Relaxed structures: ZnMoN2

One point defect at a time was put into ZnMoN2: Mo vacancy; Zn-on-Mo antisite. The perfect cell has 32 atoms. Its lattice was held, and the atoms relaxed.

A neutral Mo vacancy in ZnMoN2 (P63mc), 32-atom cell, relaxed in r2SCAN:
{"group": "P3m1", "cell": {"a": 5.83, "c": 11.409}, "sites": [["Mo", "1c", "2/3", "1/3", 0.7273], ["Mo", "3d", 0.0161, 0.5081, 0.2308], ["Mo", "3d", 0.1655, 0.3311, 0.7296], ["N", "1a", 0, 0, 0.6118], ["N", "1a", 0, 0, 0.8408], ["N", "1c", "2/3", "1/3", 0.1188], ["N", "1c", "2/3", "1/3", 0.3338], ["N", "3d", 0.0008, 0.5004, 0.6113], ["N", "3d", 0.1782, 0.3563, 0.3321], ["N", "3d", 0.1783, 0.3566, 0.1079], ["N", "3d", 0.5012, 0.0024, 0.8331], ["Zn", "1a", 0, 0, 0.0391], ["Zn", "1c", "2/3", "1/3", 0.4992], ["Zn", "3d", 0.0078, 0.5039, 0.9975], ["Zn", "3d", 0.1653, 0.3306, 0.4976]]}

A neutral Mo vacancy in ZnMoN2 (P63mc), 32-atom cell, relaxed in PBEsol:
{"group": "P3m1", "cell": {"a": 5.795, "c": 11.393}, "sites": [["Mo", "1c", "2/3", "1/3", 0.7274], ["Mo", "3d", 0.0137, 0.5069, 0.2301], ["Mo", "3d", 0.1656, 0.3312, 0.7296], ["N", "1a", 0, 0, 0.6133], ["N", "1a", 0, 0, 0.8407], ["N", "1c", "2/3", "1/3", 0.1191], ["N", "1c", "2/3", "1/3", 0.3336], ["N", "3d", 0.0008, 0.5004, 0.6126], ["N", "3d", 0.1774, 0.3548, 0.1082], ["N", "3d", 0.1785, 0.357, 0.3322], ["N", "3d", 0.5012, 0.0024, 0.8332], ["Zn", "1a", 0, 0, 0.0352], ["Zn", "1c", "2/3", "1/3", 0.4988], ["Zn", "3d", 0.008, 0.504, 0.9974], ["Zn", "3d", 0.1651, 0.3301, 0.4972]]}

A neutral Zn-on-Mo antisite in ZnMoN2 (P63mc), 32-atom cell, relaxed in r2SCAN:
{"group": "P3m1", "cell": {"a": 5.83, "c": 11.409}, "sites": [["Mo", "1c", "2/3", "1/3", 0.7279], ["Mo", "3d", 0.0084, 0.5042, 0.2274], ["Mo", "3d", 0.1661, 0.3321, 0.7292], ["N", "1a", 0, 0, 0.6123], ["N", "1a", 0, 0, 0.8384], ["N", "1c", "2/3", "1/3", 0.1148], ["N", "1c", "2/3", "1/3", 0.3321], ["N", "3d", 0.1709, 0.3417, 0.109], ["N", "3d", 0.1756, 0.3512, 0.3344], ["N", "3d", 0.5, 0.0001, 0.6117], ["N", "3d", 0.5007, 0.0014, 0.8338], ["Zn", "1a", 0, 0, 0.0123], ["Zn", "1a", 0, 0, 0.2548], ["Zn", "1c", "2/3", "1/3", 0.4977], ["Zn", "3d", 0.0071, 0.5036, 0.9983], ["Zn", "3d", 0.1672, 0.3344, 0.4991]]}

A neutral Zn-on-Mo antisite in ZnMoN2 (P63mc), 32-atom cell, relaxed in PBEsol:
{"group": "P3m1", "cell": {"a": 5.795, "c": 11.393}, "sites": [["Mo", "1c", "2/3", "1/3", 0.7278], ["Mo", "3d", 0.0069, 0.5035, 0.2268], ["Mo", "3d", 0.1661, 0.3321, 0.7291], ["N", "1a", 0, 0, 0.6135], ["N", "1a", 0, 0, 0.8381], ["N", "1c", "2/3", "1/3", 0.1149], ["N", "1c", "2/3", "1/3", 0.3319], ["N", "3d", 0.1705, 0.341, 0.1095], ["N", "3d", 0.1762, 0.3523, 0.3346], ["N", "3d", 0.5, 0, 0.6128], ["N", "3d", 0.5007, 0.0013, 0.8336], ["Zn", "1a", 0, 0, 0.0116], ["Zn", "1a", 0, 0, 0.2546], ["Zn", "1c", "2/3", "1/3", 0.4974], ["Zn", "3d", 0.0072, 0.5036, 0.9979], ["Zn", "3d", 0.167, 0.334, 0.4988]]}
